Relaxed structures: Nb3VC3Si

In Nb3VC3Si, every V atom was replaced by Ti or Ta. Each began in the structure of Nb3VC3Si, and the atoms and the lattice relaxed within its symmetry.

Nb3VC3Si (P3m1), relaxed in PBE (GPAW):
{"group": "P3m1", "cell": {"a": 3.13, "c": 22.72}, "sites": [["C", "1a", 0, 0, 0.1041], ["C", "1a", 0, 0, 0.3885], ["C", "1b", "1/3", "2/3", 0.5041], ["C", "1b", "1/3", "2/3", 0.9895], ["C", "1c", "2/3", "1/3", 0.6197], ["C", "1c", "2/3", "1/3", 0.8854], ["Nb", "1a", 0, 0, 0.5628], ["Nb", "1b", "1/3", "2/3", 0.1578], ["Nb", "1b", "1/3", "2/3", 0.3361], ["Nb", "1b", "1/3", "2/3", 0.6722], ["Nb", "1c", "2/3", "1/3", 0.0467], ["Nb", "1c", "2/3", "1/3", 0.4454], ["Si", "1a", 0, 0, 0.7616], ["Si", "1c", "2/3", "1/3", 0.2465], ["V", "1a", 0, 0, 0.9372], ["V", "1b", "1/3", "2/3", 0.8423]]}

Nb3TaC3Si (P3m1), relaxed in r2SCAN (GPAW):
{"group": "P3m1", "cell": {"a": 3.187, "c": 22.785}, "sites": [["C", "1a", 0, 0, 0.1131], ["C", "1a", 0, 0, 0.3867], ["C", "1b", "1/3", "2/3", 0.5003], ["C", "1b", "1/3", "2/3", 0.9989], ["C", "1c", "2/3", "1/3", 0.614], ["C", "1c", "2/3", "1/3", 0.8867], ["Nb", "1a", 0, 0, 0.5586], ["Nb", "1b", "1/3", "2/3", 0.1647], ["Nb", "1b", "1/3", "2/3", 0.3349], ["Nb", "1b", "1/3", "2/3", 0.6659], ["Nb", "1c", "2/3", "1/3", 0.0577], ["Nb", "1c", "2/3", "1/3", 0.4423], ["Si", "1a", 0, 0, 0.7502], ["Si", "1c", "2/3", "1/3", 0.2498], ["Ta", "1a", 0, 0, 0.9417], ["Ta", "1b", "1/3", "2/3", 0.8344]]}

Nb3TaC3Si (P3m1), held on the lattice of Nb3VC3Si, relaxed in PBE (GPAW):
{"group": "P3m1", "cell": {"a": 3.13, "c": 22.72}, "sites": [["C", "1a", 0, 0, 0.1134], ["C", "1a", 0, 0, 0.3869], ["C", "1b", "1/3", "2/3", 0.5001], ["C", "1b", "1/3", "2/3", 0.9997], ["C", "1c", "2/3", "1/3", 0.6134], ["C", "1c", "2/3", "1/3", 0.8869], ["Nb", "1a", 0, 0, 0.5577], ["Nb", "1b", "1/3", "2/3", 0.165], ["Nb", "1b", "1/3", "2/3", 0.335], ["Nb", "1b", "1/3", "2/3", 0.6652], ["Nb", "1c", "2/3", "1/3", 0.0577], ["Nb", "1c", "2/3", "1/3", 0.4426], ["Si", "1a", 0, 0, 0.7496], ["Si", "1c", "2/3", "1/3", 0.25], ["Ta", "1a", 0, 0, 0.9426], ["Ta", "1b", "1/3", "2/3", 0.8343]]}
